Relaxed structures: Cd5S3SeTe

Films of Cd5S3SeTe with (010) faces were cut to different thicknesses. Each has the bulk's composition, and bare surfaces. Indices refer to the conventional cell of the ordered crystal (Imm2). On the tetragonal axes of the simpler crystal in which S and Se aren't told apart, (010) is of the type {100}. The in-plane lattice was held at the bulk's, and all atoms relaxed.

The (010) surface of Cd5S3SeTe (Imm2), 4.3 Å film, relaxed in HSE06:
20
Lattice="4.3037 0 0 0 30.2067 0 0 0 15.1305" pbc="T T F"
Te 0 22.627 4.239
Se 0 16.023 5.249
Cd 2.152 21.338 5.356
Cd 0 24.415 6.34
Cd 2.152 15.192 6.429
Cd 0 18.347 6.361
S 0 28.821 6.742
S 2.152 19.468 6.937
Cd 2.152 27.597 6.995
S 2.152 25.169 7.351
S 0 10.066 7.779
Cd 0 12.494 8.135
S 0 4.365 8.194
S 2.152 13.718 8.388
Cd 0 0.089 8.702
Cd 2.152 3.243 8.769
Cd 2.152 9.312 8.791
Cd 0 6.235 9.774
Se 2.152 0.92 9.882
Te 2.152 7.524 10.891

The (010) surface of Cd5S3SeTe (Imm2), 4.3 Å film, relaxed in PBEsol:
20
Lattice="4.2611 0 0 0 29.8479 0 0 0 15.1305" pbc="T T F"
Te 0 22.355 4.239
Se 0 15.834 5.249
Cd 2.131 21.086 5.384
Cd 0 24.119 6.334
Cd 0 18.138 6.366
Cd 2.131 15.022 6.453
S 0 28.485 6.727
S 2.131 19.25 6.979
Cd 2.131 27.26 7.013
S 2.131 24.848 7.373
S 0 9.924 7.757
Cd 0 12.336 8.117
S 0 4.326 8.152
S 2.131 13.562 8.404
Cd 0 0.098 8.678
Cd 2.131 3.214 8.764
Cd 2.131 9.195 8.797
Cd 0 6.162 9.747
Se 2.131 0.91 9.881
Te 2.131 7.431 10.892

The (010) surface of Cd5S3SeTe (Imm2), 4.3 Å film, relaxed in r2SCAN:
20
Lattice="4.3044 0 0 0 30.0722 0 0 0 15.1305" pbc="T T F"
Te 0 22.517 4.231
Se 0 15.956 5.251
Cd 2.152 21.252 5.382
Cd 0 24.3 6.338
Cd 2.152 15.142 6.446
Cd 0 18.278 6.371
S 0 28.689 6.732
S 2.152 19.389 6.975
Cd 2.152 27.467 7.013
S 2.152 25.035 7.369
S 0 9.999 7.761
Cd 0 12.431 8.117
S 0 4.353 8.155
S 2.152 13.652 8.399
Cd 0 0.106 8.685
Cd 2.152 3.242 8.76
Cd 2.152 9.264 8.793
Cd 0 6.216 9.749
Se 2.152 0.92 9.879
Te 2.152 7.481 10.9

The (010) surface of Cd5S3SeTe (Imm2), 6.4 Å film, relaxed in HSE06:
30
Lattice="4.3037 0 0 0 30.2067 0 0 0 17.2611" pbc="T T F"
Te 0 22.681 6.119
Se 0 16.632 6.302
S 0 10.81 6.423
S 0 28.48 6.449
S 0 4.317 6.46
Cd 2.152 9.63 6.81
Cd 2.152 3.152 6.871
Cd 2.152 15.341 6.884
Cd 2.152 21.191 6.887
Cd 2.152 27.331 6.896
Se 2.152 1.194 8.631
Cd 0 5.66 8.631
Te 2.152 7.496 8.631
Cd 0 12.087 8.631
S 2.152 13.529 8.631
Cd 0 17.932 8.631
S 2.152 19.391 8.631
Cd 0 24.03 8.631
S 2.152 25.497 8.631
Cd 0 29.81 8.631
Cd 2.152 3.152 10.39
Cd 2.152 15.341 10.377
Cd 2.152 21.191 10.374
Cd 2.152 27.331 10.365
Cd 2.152 9.63 10.451
S 0 4.317 10.801
S 0 10.81 10.838
S 0 28.48 10.812
Se 0 16.632 10.959
Te 0 22.681 11.142

The (010) surface of Cd5S3SeTe (Imm2), 6.4 Å film, relaxed in PBEsol:
30
Lattice="4.2611 0 0 0 29.8479 0 0 0 17.2611" pbc="T T F"
Te 0 22.412 6.128
Se 0 16.442 6.298
S 0 10.704 6.415
S 0 28.15 6.445
S 0 4.289 6.455
Cd 2.131 3.138 6.925
Cd 2.131 9.539 6.863
Cd 2.131 15.169 6.934
Cd 2.131 20.944 6.941
Cd 2.131 27.014 6.949
Se 2.131 1.163 8.631
Cd 0 5.576 8.631
Te 2.131 7.397 8.631
Cd 0 11.918 8.631
S 2.131 13.343 8.631
Cd 0 17.682 8.631
S 2.131 19.126 8.631
Cd 0 23.708 8.631
S 2.131 25.162 8.631
Cd 0 29.427 8.631
Cd 2.131 3.138 10.336
Cd 2.131 15.169 10.328
Cd 2.131 20.944 10.32
Cd 2.131 27.014 10.312
Cd 2.131 9.539 10.399
S 0 4.289 10.806
S 0 10.704 10.846
S 0 28.15 10.816
Se 0 16.442 10.963
Te 0 22.412 11.133

The (010) surface of Cd5S3SeTe (Imm2), 6.4 Å film, relaxed in r2SCAN:
30
Lattice="4.3044 0 0 0 30.0722 0 0 0 17.2611" pbc="T T F"
Te 0 22.58 6.108
Se 0 16.565 6.29
S 0 10.783 6.409
S 0 28.35 6.435
S 0 4.3 6.451
Cd 2.152 9.612 6.832
Cd 2.152 3.144 6.893
Cd 2.152 15.284 6.898
Cd 2.152 21.101 6.905
Cd 2.152 27.209 6.911
Se 2.152 1.169 8.631
Cd 0 5.624 8.631
Te 2.152 7.461 8.631
Cd 0 12.028 8.631
S 2.152 13.462 8.631
Cd 0 17.834 8.631
S 2.152 19.286 8.631
Cd 0 23.901 8.631
S 2.152 25.364 8.631
Cd 0 29.652 8.631
Cd 2.152 3.144 10.368
Cd 2.152 9.612 10.429
Cd 2.152 15.284 10.363
Cd 2.152 21.101 10.356
Cd 2.152 27.209 10.35
S 0 4.3 10.81
S 0 28.35 10.826
S 0 10.783 10.852
Se 0 16.565 10.971
Te 0 22.58 11.153

The (010) surface of Cd5S3SeTe (Imm2), 8.5 Å film, relaxed in HSE06:
40
Lattice="4.3037 0 0 0 30.2067 0 0 0 19.3916" pbc="T T F"
S 0 4.437 5.849
S 0 28.241 6.06
Cd 2.152 3.314 6.378
Te 0 22.285 6.373
S 0 11.193 6.507
Cd 2.152 9.991 6.815
Cd 2.152 27.216 6.769
Se 0 16.652 6.875
Cd 2.152 21.032 7.523
Cd 2.152 15.406 7.58
Cd 0 5.876 7.906
Cd 0 29.941 7.907
Se 2.152 1.298 8.038
Te 2.152 7.636 8.294
Cd 0 24.08 8.516
S 2.152 25.523 8.616
Cd 0 12.151 8.838
Cd 0 17.98 9.137
S 2.152 13.524 9.211
S 2.152 19.394 9.39
S 0 4.291 10.001
S 0 28.628 10.18
Cd 2.152 2.877 10.255
Cd 2.152 27.255 10.553
S 0 10.42 10.775
Cd 2.152 8.977 10.876
Te 0 22.739 11.098
Se 0 16.401 11.353
Cd 2.152 14.838 11.484
Cd 2.152 20.979 11.486
Cd 0 0.303 11.812
Cd 0 5.929 11.869
Se 2.152 1.549 12.517
Cd 0 12.112 12.623
Cd 0 25.094 12.576
S 2.152 26.296 12.885
Te 2.152 7.182 13.018
Cd 0 18.417 13.014
S 2.152 13.138 13.331
S 2.152 19.54 13.543

The (010) surface of Cd5S3SeTe (Imm2), 8.5 Å film, relaxed in PBEsol:
40
Lattice="4.2611 0 0 0 29.8479 0 0 0 19.3916" pbc="T T F"
S 0 4.409 5.844
S 0 27.894 6.048
Cd 2.131 3.308 6.437
Te 0 21.991 6.392
S 0 11.102 6.528
Cd 2.131 26.905 6.823
Cd 2.131 9.908 6.896
Se 0 16.459 6.901
Cd 2.131 20.785 7.592
Cd 2.131 15.239 7.666
Cd 0 5.806 7.905
Cd 0 29.57 7.89
Se 2.131 1.272 8.039
Te 2.131 7.547 8.318
Cd 0 23.768 8.515
S 2.131 25.195 8.625
Cd 0 11.997 8.863
Cd 0 17.751 9.159
S 2.131 13.35 9.257
S 2.131 19.147 9.432
S 0 4.223 9.959
S 0 28.274 10.135
Cd 2.131 2.827 10.233
Cd 2.131 26.921 10.528
S 0 10.271 10.766
Cd 2.131 8.844 10.876
Te 0 22.471 11.074
Se 0 16.196 11.353
Cd 2.131 14.646 11.502
Cd 2.131 20.73 11.487
Cd 0 0.315 11.725
Cd 0 5.861 11.799
Se 2.131 1.535 12.491
Cd 0 24.832 12.495
Cd 0 11.981 12.569
S 2.131 26.026 12.863
Te 2.131 7.067 13
Cd 0 18.232 12.955
S 2.131 12.97 13.344
S 2.131 19.333 13.547

The (010) surface of Cd5S3SeTe (Imm2), 8.5 Å film, relaxed in r2SCAN:
40
Lattice="4.3044 0 0 0 30.0722 0 0 0 19.3916" pbc="T T F"
S 0 4.424 5.83
S 0 28.1 6.036
Cd 2.152 3.32 6.402
Te 0 22.164 6.367
S 0 11.184 6.5
Cd 2.152 9.988 6.849
Cd 2.152 27.1 6.785
Se 0 16.578 6.874
Cd 2.152 15.347 7.613
Cd 2.152 20.937 7.551
Cd 0 5.851 7.894
Cd 0 29.797 7.885
Se 2.152 1.28 8.033
Te 2.152 7.608 8.291
Cd 0 23.955 8.51
S 2.152 25.393 8.62
Cd 0 12.095 8.849
Cd 0 17.887 9.143
S 2.152 13.457 9.237
S 2.152 19.293 9.416
S 0 4.257 9.976
Cd 2.152 2.851 10.248
S 0 28.493 10.155
Cd 2.152 27.132 10.543
S 0 10.357 10.772
Cd 2.152 8.919 10.882
Te 0 22.645 11.101
Se 0 16.316 11.359
Cd 2.152 14.76 11.506
Cd 2.152 20.887 11.498
Cd 0 0.311 11.778
Cd 0 5.9 11.841
Se 2.152 1.542 12.518
Cd 0 25.024 12.543
Cd 0 12.064 12.607
S 2.152 26.22 12.891
Te 2.152 7.127 13.025
Cd 0 18.356 12.989
S 2.152 13.064 13.356
S 2.152 19.46 13.561
